Monoclinic CoRhSb4 from first principles

This crystal was derived from RhSb2 (P21/c) by replacing 50% of the Rh by Co in an ordered pattern.

How was it computed?
The geometry is from r2SCAN (VASP, 450 eV cutoff) under symmetry constraints. Values from PBEsol (VASP) and the machine-learned potential PET-OMat-S follow a separate relaxation.

Computing times, on virtual CPUs of a shared AMD EPYC server
Method | k-points | One run
r2SCAN (VASP) | 5×5×5 | not given
r2SCAN (GPAW) | 5×5×5 | 12 min on 8 CPUs
PBEsol (VASP) | 5×5×5 | not given
PET-OMat-S | n/a | under 1 s on 1 CPU
PBEsol+DMFT (w2dynamics) | 6×6×6 | not given
One run is the wall time to compute the 12-atom cell from scratch, at fixed geometry with those k-points, plus any analysis of its bands, orbitals and charges, which differs between methods. DMFT's k-points and times are for primitive cells, which can have fewer atoms, and one run covers its bands and all the iterations of its loop.

The properties listed below are for a state with no moment on Co. The density of states is a broadened average over interpolated bands, and can be 20% or more from the value at the Fermi level itself.

What does the calculation predict?
Property | r2SCAN | PBEsol | PET-OMat-S
Formation energy (eV/atom) | −0.303 | −0.349 | −0.291
Volume per atom (Å³) | 21.14 | 20.64 | 21.51
Bulk modulus (GPa) | n/a | n/a | 101
Density of states within 0.4 eV of E_F (states/eV per atom) | 0.19 | 0.24 | n/a

It has no band gap in r2SCAN, and the states at the Fermi level are mainly Co d, Sb p and Rh d. Dynamical mean-field theory (PBEsol+DMFT in w2dynamics; U = 7.3 eV and J = 0.88 eV on Co d; U = 4.5 eV and J = 0.67 eV on Rh d; a static U of 2 eV on Sb p) describes the paramagnet at 600 K. Such results depend on U and J, and some true Mott insulators stay metals. The paramagnet is a Fermi liquid. It has a mass enhancement of 1.1 and no large unscreened d moment.

What is known of its stability?
At 0 K, PET-OMat-S finds no imaginary vibration at the zone centre. Its r2SCAN energy of mixing from RhSb2 and CoSb2 in the P21/c structure is +11 meV/atom.

Where are the atoms?
data_CoRhSb4
_symmetry_space_group_name_H-M 'Pc'
_symmetry_Int_Tables_number 7
_cell_length_a 6.583
_cell_length_b 6.496
_cell_length_c 6.64
_cell_angle_alpha 90
_cell_angle_beta 116.68
_cell_angle_gamma 90
loop_
_atom_site_label
_atom_site_fract_x
_atom_site_fract_y
_atom_site_fract_z
Co1 0.2298 0.7489 0.2158
Rh1 0.77 0.2509 0.2823
Sb1 0.1599 0.3946 0.3355
Sb2 0.8547 0.1138 0.6765
Sb3 0.3442 0.1082 0.1255
Sb4 0.6414 0.6163 0.3644